Relaxed structures: MgCdZn2Te4

Films of MgCdZn2Te4 with (11-20) faces were cut to different thicknesses. Each has the bulk's composition, and bare surfaces. The in-plane lattice was held at the bulk's, and all atoms relaxed.

MgCdZn2Te4 (R3m), relaxed in HSE06:
{"group": "R3m", "cell": {"a": 4.468, "c": 44.056}, "sites": [["Cd", "3a", 0, 0, 0.6257], ["Mg", "3a", 0, 0, 0.1252], ["Te", "3a", 0, 0, 0.1888], ["Te", "3a", 0, 0, 0.436], ["Te", "3a", 0, 0, 0.69], ["Te", "3a", 0, 0, 0.9347], ["Zn", "3a", 0, 0, 0.3754], ["Zn", "3a", 0, 0, 0.8743]]}

MgCdZn2Te4 (R3m), relaxed in PBEsol:
{"group": "R3m", "cell": {"a": 4.418, "c": 43.68}, "sites": [["Cd", "3a", 0, 0, 0.6259], ["Mg", "3a", 0, 0, 0.1254], ["Te", "3a", 0, 0, 0.1893], ["Te", "3a", 0, 0, 0.4353], ["Te", "3a", 0, 0, 0.6899], ["Te", "3a", 0, 0, 0.9346], ["Zn", "3a", 0, 0, 0.375], ["Zn", "3a", 0, 0, 0.8746]]}

The (11-20) surface of MgCdZn2Te4 (R3m), 4.4 Å film, relaxed in HSE06:
16
Lattice="14.9102 -0.007 0 -1.3356 7.6236 0 0 0 15.2092" pbc="T T F"
Te 2.262 4.533 6.147
Te 10.349 0.638 6.207
Te 6.134 2.65 6.379
Te 12.899 6.382 6.37
Zn 12.738 0.717 7.247
Zn 4.628 4.623 7.231
Mg 8.727 2.546 7.318
Cd 0.623 6.471 7.287
Cd 1.291 2.659 7.922
Mg 8.06 6.358 7.891
Zn 5.295 0.811 7.978
Zn 12.071 4.529 7.962
Te 13.567 2.57 8.839
Te 5.466 6.462 8.831
Te 9.681 4.45 9.002
Te 2.93 0.721 9.062

The (11-20) surface of MgCdZn2Te4 (R3m), 4.4 Å film, relaxed in PBEsol:
16
Lattice="14.7818 0.0001 0 -1.3205 7.5374 0 0 0 15.2092" pbc="T T F"
Te 10.281 0.616 6.174
Te 2.251 4.498 6.151
Te 6.075 2.668 6.381
Te 12.79 6.301 6.379
Zn 12.626 0.699 7.252
Zn 4.579 4.609 7.253
Cd 0.615 6.4 7.308
Mg 8.654 2.474 7.363
Mg 7.994 6.243 7.846
Cd 1.275 2.632 7.902
Zn 5.239 0.84 7.956
Zn 11.966 4.468 7.957
Te 13.45 2.533 8.83
Te 5.414 6.437 8.828
Te 9.621 4.385 9.035
Te 2.912 0.729 9.058

The (11-20) surface of MgCdZn2Te4 (R3m), 4.4 Å film, relaxed in r2SCAN:
16
Lattice="14.8881 -0.0025 0 -1.3313 7.5992 0 0 0 15.2092" pbc="T T F"
Te 2.268 4.531 6.133
Te 10.345 0.642 6.204
Te 6.116 2.639 6.392
Te 12.881 6.37 6.384
Zn 4.613 4.604 7.23
Zn 12.718 0.718 7.251
Mg 8.714 2.533 7.33
Cd 0.627 6.449 7.309
Cd 1.292 2.649 7.901
Mg 8.048 6.333 7.879
Zn 5.279 0.804 7.979
Zn 12.053 4.518 7.958
Te 13.547 2.57 8.825
Te 5.45 6.439 8.818
Te 9.68 4.442 9.005
Te 2.934 0.731 9.076

The (11-20) surface of MgCdZn2Te4 (R3m), 6.6 Å film, relaxed in HSE06:
24
Lattice="14.9102 -0.007 0 -1.3356 7.6236 0 0 0 17.4184" pbc="T T F"
Te 2.177 4.281 6.204
Te 10.258 0.48 6.278
Te 6.044 2.412 6.394
Te 12.783 6.216 6.393
Mg 8.73 2.661 6.854
Cd 0.596 6.448 6.863
Zn 12.735 0.714 7.013
Zn 4.638 4.526 6.99
Te 2.914 0.66 8.709
Zn 5.558 1.181 8.709
Te 13.561 2.559 8.709
Cd 1.489 3.114 8.709
Te 9.643 4.459 8.709
Zn 12.292 4.99 8.709
Te 5.453 6.356 8.709
Mg 8.249 6.882 8.709
Zn 12.735 0.714 10.405
Zn 4.638 4.526 10.428
Mg 8.73 2.661 10.564
Cd 0.596 6.448 10.555
Te 6.044 2.412 11.024
Te 12.783 6.216 11.026
Te 10.258 0.48 11.141
Te 2.177 4.281 11.214

The (11-20) surface of MgCdZn2Te4 (R3m), 6.6 Å film, relaxed in PBEsol:
24
Lattice="14.7818 0.0001 0 -1.3205 7.5374 0 0 0 17.4184" pbc="T T F"
Te 2.162 4.229 6.216
Te 10.197 0.466 6.266
Te 5.959 2.378 6.408
Te 12.668 6.148 6.412
Mg 8.646 2.624 6.875
Cd 0.582 6.359 6.923
Zn 4.584 4.472 7.045
Zn 12.63 0.709 7.069
Te 2.899 0.672 8.709
Zn 5.512 1.18 8.709
Te 13.459 2.561 8.709
Cd 1.487 3.104 8.709
Te 9.589 4.42 8.709
Zn 12.201 4.952 8.709
Te 5.407 6.307 8.709
Mg 8.202 6.832 8.709
Zn 12.63 0.709 10.35
Zn 4.584 4.472 10.373
Mg 8.646 2.624 10.543
Cd 0.582 6.359 10.496
Te 5.959 2.378 11.011
Te 12.668 6.148 11.007
Te 10.197 0.466 11.153
Te 2.162 4.229 11.203

The (11-20) surface of MgCdZn2Te4 (R3m), 6.6 Å film, relaxed in r2SCAN:
24
Lattice="14.8881 -0.0025 0 -1.3313 7.5992 0 0 0 17.4184" pbc="T T F"
Te 2.185 4.271 6.197
Te 10.256 0.482 6.277
Te 6.027 2.407 6.402
Te 12.759 6.2 6.404
Mg 8.718 2.658 6.851
Cd 0.591 6.421 6.89
Zn 12.712 0.706 7.044
Zn 4.623 4.502 7.017
Te 2.921 0.673 8.709
Zn 5.552 1.182 8.709
Te 13.543 2.56 8.709
Cd 1.494 3.126 8.709
Te 9.639 4.446 8.709
Zn 12.277 4.978 8.709
Te 5.44 6.339 8.709
Mg 8.241 6.862 8.709
Zn 12.712 0.706 10.374
Zn 4.623 4.502 10.401
Cd 0.591 6.421 10.528
Mg 8.718 2.658 10.567
Te 6.027 2.407 11.017
Te 12.759 6.2 11.015
Te 10.256 0.482 11.142
Te 2.185 4.271 11.221

The (11-20) surface of MgCdZn2Te4 (R3m), 8.8 Å film, relaxed in HSE06:
32
Lattice="14.9102 -0.007 0 -1.3356 7.6236 0 0 0 19.6277" pbc="T T F"
Te 2.2 4.326 6.072
Te 10.269 0.495 6.166
Te 6.035 2.41 6.4
Te 12.778 6.202 6.399
Mg 8.704 2.568 7.015
Cd 0.582 6.381 6.979
Zn 12.694 0.665 7.081
Zn 4.602 4.495 7.058
Cd 1.428 3.002 8.422
Mg 8.212 6.785 8.476
Zn 5.496 1.084 8.609
Zn 12.258 4.892 8.624
Te 2.87 0.604 8.811
Te 13.537 2.497 8.751
Te 9.616 4.405 8.823
Te 5.439 6.309 8.753
Te 10.284 0.593 10.805
Te 2.202 4.416 10.816
Te 6.106 2.497 10.875
Te 12.87 6.309 10.877
Zn 12.926 1.08 11.003
Zn 4.829 4.895 11.018
Mg 8.88 2.973 11.152
Cd 0.76 6.813 11.205
Zn 12.027 4.476 12.546
Zn 5.27 0.683 12.57
Cd 1.25 2.57 12.649
Mg 8.036 6.38 12.613
Te 13.446 2.39 13.228
Te 5.367 6.221 13.228
Te 9.601 4.306 13.461
Te 2.868 0.514 13.556

The (11-20) surface of MgCdZn2Te4 (R3m), 8.8 Å film, relaxed in PBEsol:
32
Lattice="14.7818 0.0001 0 -1.3205 7.5374 0 0 0 19.6277" pbc="T T F"
Te 10.206 0.497 6.145
Te 2.183 4.281 6.086
Te 5.955 2.377 6.436
Te 12.665 6.131 6.444
Zn 12.58 0.658 7.132
Mg 8.622 2.519 7.087
Zn 4.541 4.439 7.113
Cd 0.572 6.289 7.058
Cd 1.419 2.983 8.424
Mg 8.153 6.714 8.448
Zn 5.446 1.078 8.637
Zn 12.171 4.85 8.659
Te 2.85 0.611 8.841
Te 13.431 2.486 8.76
Te 5.385 6.249 8.767
Te 9.563 4.367 8.865
Te 10.223 0.598 10.762
Te 2.19 4.38 10.786
Te 6.046 2.48 10.861
Te 12.77 6.255 10.868
Zn 12.831 1.082 10.969
Zn 4.786 4.847 10.991
Mg 8.813 2.945 11.179
Cd 0.759 6.752 11.204
Zn 5.202 0.671 12.515
Zn 11.92 4.427 12.496
Mg 7.961 6.288 12.541
Cd 1.232 2.52 12.57
Te 13.325 2.362 13.183
Te 5.295 6.145 13.191
Te 2.844 0.513 13.542
Te 9.546 4.266 13.483

The (11-20) surface of MgCdZn2Te4 (R3m), 8.8 Å film, relaxed in r2SCAN:
32
Lattice="14.8881 -0.0025 0 -1.3313 7.5992 0 0 0 19.6277" pbc="T T F"
Te 2.208 4.321 6.06
Te 10.267 0.496 6.163
Te 6.013 2.4 6.42
Te 12.755 6.183 6.423
Mg 8.691 2.562 7.014
Cd 0.58 6.349 7.017
Zn 12.67 0.658 7.104
Zn 4.583 4.473 7.078
Cd 1.428 3.007 8.412
Mg 8.206 6.766 8.475
Zn 5.49 1.085 8.629
Zn 12.244 4.881 8.643
Te 13.517 2.495 8.748
Te 5.427 6.291 8.748
Te 2.874 0.614 8.824
Te 9.612 4.391 8.824
Te 10.278 0.592 10.804
Te 2.208 4.414 10.804
Te 6.093 2.492 10.88
Te 12.851 6.295 10.88
Zn 12.91 1.082 10.985
Zn 4.824 4.884 10.999
Mg 8.871 2.966 11.153
Cd 0.762 6.806 11.215
Zn 5.249 0.673 12.55
Zn 12.005 4.457 12.524
Cd 1.246 2.549 12.61
Mg 8.025 6.361 12.614
Te 13.421 2.383 13.204
Te 5.348 6.2 13.208
Te 9.601 4.296 13.465
Te 2.873 0.521 13.568

The (11-20) surface of MgCdZn2Te4 (R3m), 11.0 Å film, relaxed in HSE06:
40
Lattice="14.9102 -0.007 0 -1.3356 7.6236 0 0 0 21.8369" pbc="T T F"
Te 2.185 4.254 6.096
Te 10.253 0.437 6.202
Te 6.019 2.377 6.405
Te 12.756 6.17 6.403
Mg 8.698 2.557 6.906
Cd 0.569 6.348 6.871
Zn 4.594 4.469 7.044
Zn 12.689 0.644 7.073
Cd 1.421 3.002 8.507
Mg 8.203 6.787 8.562
Te 2.879 0.597 8.653
Zn 5.504 1.077 8.65
Te 13.524 2.487 8.738
Te 9.616 4.401 8.684
Zn 12.251 4.885 8.659
Te 5.426 6.293 8.736
Te 10.258 0.544 10.918
Zn 12.906 1.037 10.918
Te 6.083 2.45 10.918
Mg 8.852 2.954 10.918
Te 2.175 4.354 10.918
Zn 4.803 4.845 10.918
Te 12.831 6.261 10.918
Cd 0.72 6.777 10.918
Te 13.524 2.487 13.099
Te 5.426 6.293 13.101
Te 2.879 0.597 13.184
Zn 5.504 1.077 13.187
Te 9.616 4.401 13.153
Zn 12.251 4.885 13.178
Cd 1.421 3.002 13.33
Mg 8.203 6.787 13.274
Zn 12.689 0.644 14.764
Zn 4.594 4.469 14.793
Mg 8.698 2.557 14.931
Cd 0.569 6.348 14.966
Te 6.019 2.377 15.432
Te 12.756 6.17 15.434
Te 10.253 0.437 15.635
Te 2.185 4.254 15.741

The (11-20) surface of MgCdZn2Te4 (R3m), 11.0 Å film, relaxed in PBEsol:
40
Lattice="14.7818 0.0001 0 -1.3205 7.5374 0 0 0 21.8369" pbc="T T F"
Te 2.168 4.2 6.132
Te 10.194 0.426 6.201
Te 5.933 2.341 6.449
Te 12.644 6.103 6.454
Mg 8.614 2.511 6.956
Cd 0.559 6.255 6.956
Zn 12.579 0.64 7.143
Zn 4.536 4.413 7.118
Cd 1.411 2.983 8.533
Mg 8.144 6.726 8.568
Te 2.859 0.602 8.684
Zn 5.452 1.07 8.685
Te 9.563 4.362 8.7
Zn 12.164 4.843 8.694
Te 13.416 2.477 8.77
Te 5.372 6.233 8.767
Te 10.193 0.545 10.918
Zn 12.808 1.036 10.918
Te 6.012 2.427 10.918
Mg 8.772 2.932 10.918
Te 2.162 4.313 10.918
Zn 4.759 4.795 10.918
Te 12.724 6.202 10.918
Cd 0.709 6.706 10.918
Te 13.416 2.477 13.067
Te 9.563 4.362 13.137
Zn 12.164 4.843 13.143
Te 5.372 6.233 13.07
Te 2.859 0.602 13.153
Zn 5.452 1.07 13.152
Cd 1.411 2.983 13.304
Mg 8.144 6.726 13.269
Zn 12.579 0.64 14.694
Zn 4.536 4.413 14.719
Mg 8.614 2.511 14.881
Cd 0.559 6.255 14.881
Te 5.933 2.341 15.387
Te 12.644 6.103 15.383
Te 10.194 0.426 15.636
Te 2.168 4.2 15.705

The (11-20) surface of MgCdZn2Te4 (R3m), 11.0 Å film, relaxed in r2SCAN:
40
Lattice="14.8881 -0.0025 0 -1.3313 7.5992 0 0 0 21.8369" pbc="T T F"
Te 2.194 4.243 6.093
Te 10.252 0.44 6.202
Te 6.002 2.371 6.425
Te 12.733 6.154 6.426
Mg 8.687 2.552 6.907
Cd 0.566 6.313 6.907
Zn 12.665 0.638 7.104
Zn 4.578 4.446 7.075
Cd 1.419 3.006 8.507
Mg 8.194 6.768 8.563
Te 2.884 0.605 8.659
Zn 5.497 1.076 8.664
Te 13.501 2.484 8.747
Te 9.612 4.389 8.686
Zn 12.235 4.874 8.673
Te 5.413 6.274 8.743
Te 10.25 0.544 10.918
Zn 12.888 1.037 10.918
Te 6.07 2.445 10.918
Mg 8.84 2.948 10.918
Te 2.179 4.347 10.918
Zn 4.795 4.831 10.918
Te 12.808 6.246 10.918
Cd 0.715 6.765 10.918
Te 13.501 2.484 13.09
Te 5.413 6.274 13.094
Te 2.884 0.605 13.178
Zn 5.497 1.076 13.173
Te 9.612 4.389 13.151
Zn 12.235 4.874 13.164
Cd 1.419 3.006 13.33
Mg 8.194 6.768 13.274
Zn 12.665 0.638 14.733
Zn 4.578 4.446 14.762
Mg 8.687 2.552 14.929
Cd 0.566 6.313 14.93
Te 6.002 2.371 15.412
Te 12.733 6.154 15.411
Te 10.252 0.44 15.635
Te 2.194 4.243 15.744
